Crystal record: SnGe9Si6 (P3m1)

The starting structure is that of Ge (P6_3/mmc), with 3/8 of the Ge replaced by Si and 1/16 of the Ge replaced by Sn in one ordered arrangement.

How was it computed?
PBE: plane-wave DFT (GPAW), gave the structure
PET-MAD-S 1.6: machine-learned potential, relaxed for itself

Computing times, on virtual CPUs of a shared server
Method | k-points | One run
PBE (GPAW) | 8×8×1 | 2.7 min on 2 CPUs
r2SCAN (GPAW) | 8×8×1 | 6.4 min on 6 CPUs
PET-MAD-S 1.6 | n/a | under 1 s on 1 CPU
One run is the wall time to compute the 16-atom cell from scratch, at fixed geometry with those k-points, plus any analysis of its bands, orbitals and charges, which differs between methods.

Where are the atoms?
The crystal is trigonal (P3m1). Its primitive cell in POSCAR format:
SnGe9Si6
1.0
0 3.4848 2.012
0 -3.4848 2.012
26.4468 0 0
Si Ge Sn
6 9 1
Direct
0 0 0.7033
0.6667 0.3333 0.825
0.3333 0.6667 0.5809
0 0 0.2
0 0 0.4591
0.6667 0.3333 0.4318
0 0 0.7951
0 0 0.5512
0 0 0.9497
0.3333 0.6667 0.6736
0.6667 0.3333 0.9175
0 0 0.2909
0 0 0.0436
0.3333 0.6667 0.1705
0.3333 0.6667 0.0755
0.6667 0.3333 0.3324

What is known of its stability?
At 0 K, PET-MAD-S 1.6 finds no imaginary vibration in a supercell of 64 atoms. In PBE it is unstable against its elements.

What does the calculation predict?
Property | Method and value
Formation energy (eV/atom) | PBE gives 0.060, PET-MAD-S 1.6 gives 0.044
Volume per atom (Å³) | PBE gives 23.18, PET-MAD-S 1.6 gives 22.45
Bulk modulus (GPa) | PET-MAD-S 1.6 gives 71

It has no band gap in PBE.